Relaxed structures: MgCu2SiS3Se

In MgCu2SiS3Se, every S atom was replaced by O or Te. Each began in the structure of MgCu2SiS3Se, and the atoms and the lattice relaxed within its symmetry.

MgCu2SiS3Se (Cm), relaxed in PBEsol+U (VASP):
{"group": "Cm", "cell": {"a": 7.699, "b": 7.686, "c": 6.407, "beta": 126.29}, "sites": [["Cu", "4b", 0, 0.2363, 0.0004], ["Mg", "2a", 0.0071, 0.5, 0.5266], ["S", "2a", 0.1114, 0, 0.2633], ["S", "4b", 0.1372, 0.2228, 0.7687], ["Se", "2a", 0.1488, 0.5, 0.2501], ["Si", "2a", 0.0159, 0, 0.517]]}

MgCu2SiS3Se (Cm), relaxed in r2SCAN+SOC (our DFT code):
{"group": "Cm", "cell": {"a": 7.729, "b": 7.719, "c": 6.441, "beta": 126.29}, "sites": [["Cu", "4b", 0.4997, 0.2641, 0.9998], ["Mg", "2a", 0.0077, 0.5, 0.527], ["S", "2a", 0.113, 0, 0.2662], ["S", "4b", 0.1357, 0.2231, 0.7658], ["Se", "2a", 0.1502, 0.5, 0.2537], ["Si", "2a", 0.0159, 0, 0.5171]]}

MgCu2SiS3Se (Cm), relaxed in MS0 (VASP):
{"group": "Cm", "cell": {"a": 7.732, "b": 7.711, "c": 6.427, "beta": 126.22}, "sites": [["Cu", "4b", 0.0001, 0.2394, 0.0016], ["Mg", "2a", 0.0064, 0.5, 0.5258], ["S", "2a", 0.1127, 0, 0.2654], ["S", "4b", 0.1353, 0.2233, 0.7648], ["Se", "2a", 0.1509, 0.5, 0.2542], ["Si", "2a", 0.0167, 0, 0.5172]]}

MgCu2SiS3Se (Cm), relaxed in HISS+SOC (our DFT code):
{"group": "Cm", "cell": {"a": 7.746, "b": 7.716, "c": 6.474, "beta": 126.17}, "sites": [["Cu", "4b", 0.0006, 0.2372, 0.0011], ["Mg", "2a", 0.0064, 0.5, 0.525], ["S", "2a", 0.1141, 0, 0.272], ["S", "4b", 0.1328, 0.222, 0.76], ["Se", "2a", 0.1544, 0.5, 0.259], ["Si", "2a", 0.0156, 0, 0.517]]}

MgCu2SiS3Se (Cm), relaxed in LDA (CP2K):
{"group": "Cm", "cell": {"a": 7.646, "b": 7.651, "c": 6.349, "beta": 126.35}, "sites": [["Cu", "4b", 0.4991, 0.2641, 0.0003], ["Mg", "2a", 0.0082, 0.5, 0.5249], ["S", "2a", 0.1094, 0, 0.2601], ["S", "4b", 0.1385, 0.2225, 0.7724], ["Se", "2a", 0.1479, 0.5, 0.2467], ["Si", "2a", 0.0167, 0, 0.5183]]}

MgCu2SiO3Se (Cm), relaxed in PBEsol (our DFT code):
{"group": "Cm", "cell": {"a": 6.638, "b": 6.648, "c": 5.722, "beta": 117.3}, "sites": [["Cu", "4b", 0.0985, 0.1806, 0.0379], ["Mg", "2a", 0.4913, 0, 0.5916], ["O", "2a", 0.1556, 0, 0.3505], ["O", "4b", 0.0497, 0.2067, 0.6787], ["Se", "2a", 0.1158, 0.5, 0.2144], ["Si", "2a", 0.4984, 0.5, 0.5059]]}

MgCu2SiO3Se (Cm), relaxed in PBEsol+U (VASP):
{"group": "Cm", "cell": {"a": 6.613, "b": 6.637, "c": 5.714, "beta": 118.03}, "sites": [["Cu", "4b", 0.103, 0.181, 0.0411], ["Mg", "2a", 0.4896, 0, 0.5927], ["O", "2a", 0.152, 0, 0.3461], ["O", "4b", 0.0514, 0.2065, 0.6802], ["Se", "2a", 0.1094, 0.5, 0.2094], ["Si", "2a", 0.4976, 0.5, 0.5045]]}

MgCu2SiTe3Se (Cm), relaxed in PBEsol+U (VASP):
{"group": "Cm", "cell": {"a": 8.473, "b": 8.505, "c": 7.077, "beta": 125.93}, "sites": [["Cu", "4b", 0.008, 0.2633, 0.0242], ["Mg", "2a", 0.4836, 0.5, 0.4936], ["Se", "2a", 0.1042, 0.5, 0.2525], ["Si", "2a", 0.0136, 0.5, 0.5059], ["Te", "2a", 0.1435, 0, 0.238], ["Te", "4b", 0.1384, 0.2665, 0.7785]]}

MgCu2SiTe3Se (Cm), relaxed in r2SCAN+SOC (our DFT code):
{"group": "Cm", "cell": {"a": 8.513, "b": 8.53, "c": 7.136, "beta": 125.86}, "sites": [["Cu", "4b", 0.0088, 0.2622, 0.0233], ["Mg", "2a", 0.4822, 0.5, 0.4937], ["Se", "2a", 0.1049, 0.5, 0.2543], ["Si", "2a", 0.0132, 0.5, 0.5056], ["Te", "2a", 0.1437, 0, 0.243], ["Te", "4b", 0.1381, 0.2657, 0.7761]]}

MgCu2SiTe3Se (Cm), relaxed in MS0 (VASP):
{"group": "Cm", "cell": {"a": 8.467, "b": 8.495, "c": 7.1, "beta": 125.86}, "sites": [["Cu", "4b", 0.0065, 0.2604, 0.0211], ["Mg", "2a", 0.4848, 0.5, 0.4954], ["Se", "2a", 0.1053, 0.5, 0.2531], ["Si", "2a", 0.0139, 0.5, 0.5058], ["Te", "2a", 0.1426, 0, 0.2387], ["Te", "4b", 0.1391, 0.2663, 0.78]]}

MgCu2SiTe3Se (Cm), relaxed in HISS+SOC (our DFT code):
{"group": "Cm", "cell": {"a": 8.504, "b": 8.547, "c": 7.135, "beta": 125.8}, "sites": [["Cu", "4b", 0.0084, 0.2629, 0.0233], ["Mg", "2a", 0.4842, 0.5, 0.4953], ["Se", "2a", 0.1065, 0.5, 0.261], ["Si", "2a", 0.0124, 0.5, 0.5053], ["Te", "2a", 0.1475, 0, 0.2458], ["Te", "4b", 0.1352, 0.2681, 0.7707]]}

MgCu2SiTe3Se (Cm), relaxed in LDA (CP2K):
{"group": "Cm", "cell": {"a": 8.424, "b": 8.435, "c": 7.063, "beta": 125.79}, "sites": [["Cu", "4b", 0.0093, 0.2631, 0.0244], ["Mg", "2a", 0.4819, 0.5, 0.4945], ["Se", "2a", 0.1019, 0.5, 0.2482], ["Si", "2a", 0.0133, 0.5, 0.5052], ["Te", "2a", 0.142, 0, 0.239], ["Te", "4b", 0.14, 0.266, 0.7798]]}
